Relaxed structures: MgZn2O3

One point defect at a time was put into MgZn2O3: O vacancy (site 5 of 6); Mg vacancy (site 1 of 2); Mg-on-Zn antisite (site 3 of 4). The perfect cell has 36 atoms. Its lattice was held, and the atoms relaxed.

A neutral O vacancy (site 5 of 6) in MgZn2O3 (P3m1), 36-atom cell, relaxed in PBEsol (VASP):
{"group": "P31m", "cell": {"a": 5.64, "c": 15.497}, "sites": [["Mg", "1a", 0, 0, 0.1701], ["Mg", "1a", 0, 0, 0.8337], ["Mg", "2b", "1/3", "2/3", 0.1636], ["Mg", "2b", "1/3", "2/3", 0.8406], ["O", "1a", 0, 0, 0.3706], ["O", "1a", 0, 0, 0.706], ["O", "2b", "1/3", "2/3", 0.0356], ["O", "2b", "1/3", "2/3", 0.3711], ["O", "2b", "1/3", "2/3", 0.7105], ["O", "3c", 0, 0.3288, 0.874], ["O", "3c", 0, 0.3338, 0.5395], ["O", "3c", 0, 0.3339, 0.2026], ["Zn", "1a", 0, 0, 0.5005], ["Zn", "2b", "1/3", "2/3", 0.5002], ["Zn", "3c", 0, 0.2975, 0.0017], ["Zn", "3c", 0, 0.3344, 0.3316], ["Zn", "3c", 0, 0.3359, 0.6686]]}

A neutral Mg vacancy (site 1 of 2) in MgZn2O3 (P3m1), 36-atom cell, spin-polarized, relaxed in PBEsol (VASP):
{"group": "P31m", "cell": {"a": 5.64, "c": 15.497}, "sites": [["Mg", "1a", 0, 0, 0.1701], ["Mg", "2b", "1/3", "2/3", 0.1702], ["Mg", "2b", "1/3", "2/3", 0.8315], ["O", "1a", 0, 0, 0.0424], ["O", "1a", 0, 0, 0.3739], ["O", "1a", 0, 0, 0.6913], ["O", "2b", "1/3", "2/3", 0.043], ["O", "2b", "1/3", "2/3", 0.3717], ["O", "2b", "1/3", "2/3", 0.7038], ["O", "3c", 0, 0.3328, 0.2066], ["O", "3c", 0, 0.3367, 0.5374], ["O", "3c", 0, 0.3688, 0.8777], ["Zn", "1a", 0, 0, 0.5029], ["Zn", "2b", "1/3", "2/3", 0.4995], ["Zn", "3c", 0, 0.3301, 0.9985], ["Zn", "3c", 0, 0.3316, 0.667], ["Zn", "3c", 0, 0.3318, 0.3336]]}

A neutral Mg-on-Zn antisite (site 3 of 4) in MgZn2O3 (P3m1), 36-atom cell, relaxed in PBEsol (VASP):
{"group": "P31m", "cell": {"a": 5.64, "c": 15.497}, "sites": [["Mg", "1a", 0, 0, 0.6668], ["Mg", "3c", 0, 0.6652, 0.8357], ["Mg", "3c", 0, 0.6669, 0.1682], ["O", "1a", 0, 0, 0.2048], ["O", "1a", 0, 0, 0.5394], ["O", "1a", 0, 0, 0.871], ["O", "2b", "1/3", "2/3", 0.2045], ["O", "2b", "1/3", "2/3", 0.5396], ["O", "2b", "1/3", "2/3", 0.8725], ["O", "3c", 0, 0.6665, 0.3718], ["O", "3c", 0, 0.6672, 0.04], ["O", "3c", 0, 0.6683, 0.7077], ["Zn", "1a", 0, 0, 0.3326], ["Zn", "1a", 0, 0, 0.999], ["Zn", "2b", "1/3", "2/3", 0.3324], ["Zn", "2b", "1/3", "2/3", 0.6683], ["Zn", "2b", "1/3", "2/3", 0], ["Zn", "3c", 0, 0.667, 0.5001]]}
